Relaxed structures: Ba3SbO6

One point defect at a time was put into Ba3SbO6: O vacancy; Ba vacancy (site 2 of 2); O interstitial. The perfect cell has 30 atoms. Its lattice was held, and the atoms relaxed.

Ba3SbO6 (R-3), relaxed in r2SCAN:
{"group": "R-3", "cell": {"a": 6.39, "c": 14.859}, "sites": [["Ba", "3a", 0, 0, 0], ["Ba", "6c", 0, 0, 0.2597], ["O", "18f", 0.0522, 0.2759, 0.5779], ["Sb", "3b", 0, 0, 0.5]]}

Ba3SbO6 (R-3), relaxed in PBEsol:
{"group": "R-3", "cell": {"a": 6.354, "c": 14.745}, "sites": [["Ba", "3a", 0, 0, 0], ["Ba", "6c", 0, 0, 0.261], ["O", "18f", 0.0495, 0.2771, 0.5791], ["Sb", "3b", 0, 0, 0.5]]}

A neutral O vacancy in Ba3SbO6 (R-3), 30-atom cell, relaxed in r2SCAN:
29
Lattice="-3.195 5.5339 0 3.195 5.5339 0 0 0 -14.8591" pbc="T T T"
Ba -0.058 7.281 -13.765
O -1.678 3.985 -13.56
O 0.407 2.052 -13.493
O 1.063 4.807 -13.52
Sb -0.11 3.644 -12.387
Ba 3.031 5.478 -11.385
O -0.57 5.268 -11.257
O -1.29 2.476 -11.237
O 1.423 3.274 -11.152
Ba -0.146 7.397 -9.816
Ba -0.253 3.645 -8.958
O 0.334 10 -8.964
O 1.841 6.656 -8.273
Sb -3.007 5.68 -7.475
O -2.022 7.384 -7.501
O -1.385 4.862 -6.652
O 2.259 5.159 -5.994
Ba 0.218 7.053 -5.988
Ba 0.2 3.518 -5.089
O -1.473 7.445 -3.857
O 1.243 8.307 -3.779
Ba 0.117 10.806 -3.574
O 0.532 5.523 -3.535
Sb 0.039 7.218 -2.553
O -0.504 8.892 -1.583
O -1.13 6.121 -1.358
O 1.561 7.005 -1.302
Ba -0.022 3.626 -1.136
Ba 3.144 5.456 -0.06

A neutral O vacancy in Ba3SbO6 (R-3), 30-atom cell, relaxed in PBEsol:
29
Lattice="-3.1771 5.503 0 3.1771 5.503 0 0 0 -14.7448" pbc="T T T"
Ba -0.06 7.241 -13.674
O -1.695 3.951 -13.465
O 0.425 2.034 -13.406
O 1.053 4.804 -13.434
Sb -0.111 3.625 -12.291
Ba 3.019 5.442 -11.305
O -0.589 5.25 -11.158
O -1.282 2.436 -11.138
O 1.431 3.272 -11.052
Ba -0.146 7.355 -9.74
Ba -0.266 3.614 -8.891
O 0.334 9.944 -8.918
O 1.82 6.648 -8.2
Sb -2.983 5.656 -7.417
O -1.99 7.364 -7.444
O -1.349 4.83 -6.604
O 2.243 5.124 -5.931
Ba 0.22 6.993 -5.938
Ba 0.202 3.495 -5.047
O -1.484 7.373 -3.845
O 1.231 8.278 -3.77
O 0.55 5.474 -3.51
Ba 0.114 10.734 -3.548
Sb 0.036 7.176 -2.534
O -0.528 8.855 -1.564
O -1.12 6.065 -1.325
O 1.565 6.991 -1.272
Ba -0.021 3.613 -1.108
Ba 3.123 5.429 -0.063

A neutral O interstitial in Ba3SbO6 (R-3), 30-atom cell, relaxed in r2SCAN:
31
Lattice="-3.195 5.5339 0 3.195 5.5339 0 0 0 -14.8591" pbc="T T T"
Ba -3.17 5.518 -14.828
Ba 0.021 7.335 -13.824
O -1.556 3.927 -13.737
O 1.086 4.865 -13.568
O 0.547 2.079 -13.448
Sb -0.078 3.687 -12.441
O -1.314 2.522 -11.355
O -0.676 5.286 -11.392
Ba 3.064 5.558 -11.392
O 1.409 3.472 -11.146
Ba -0.203 7.391 -9.961
O 0.59 1.168 -9.168
Ba -0.312 3.693 -8.999
O 0.047 9.525 -8.502
O 1.016 5.787 -8.07
Sb 2.92 5.754 -7.756
O -0.393 1.839 -6.668
O -1.58 5.38 -6.721
Ba 0.199 7.423 -5.977
O -0.448 10.187 -5.868
O -2.202 4.552 -5.719
Ba 0.216 3.678 -4.967
O -1.447 7.719 -3.76
O 0.611 5.843 -3.714
O 1.333 8.552 -3.593
Ba -3.099 5.599 -3.351
Sb 0.096 7.381 -2.52
O -1.085 6.19 -1.417
O -0.446 8.967 -1.431
O 1.637 6.98 -1.321
Ba 0.019 3.692 -1.133

A neutral O interstitial in Ba3SbO6 (R-3), 30-atom cell, relaxed in PBEsol:
31
Lattice="-3.1771 5.503 0 3.1771 5.503 0 0 0 -14.7448" pbc="T T T"
Ba -3.141 5.482 -14.707
O -1.547 3.874 -13.669
Ba 0.031 7.283 -13.733
O 1.088 4.852 -13.476
O 0.574 2.049 -13.336
Sb -0.081 3.668 -12.344
O -1.325 2.494 -11.262
O -0.709 5.277 -11.313
Ba 3.032 5.544 -11.303
O 1.397 3.49 -11.023
Ba -0.216 7.357 -9.893
O 0.579 1.19 -9.117
Ba -0.334 3.679 -8.93
O 0.056 9.466 -8.454
O 0.979 5.76 -8.019
Sb 2.892 5.73 -7.704
O -1.562 5.36 -6.663
O -0.408 1.851 -6.611
Ba 0.203 7.381 -5.924
O -0.442 10.117 -5.804
O -2.177 4.52 -5.672
Ba 0.218 3.65 -4.92
O 0.637 5.806 -3.71
O -1.454 7.655 -3.736
O 1.33 8.532 -3.57
Ba -3.073 5.55 -3.318
Sb 0.104 7.333 -2.499
O -1.066 6.123 -1.389
O -0.454 8.919 -1.401
O 1.661 6.939 -1.303
Ba 0.029 3.661 -1.115
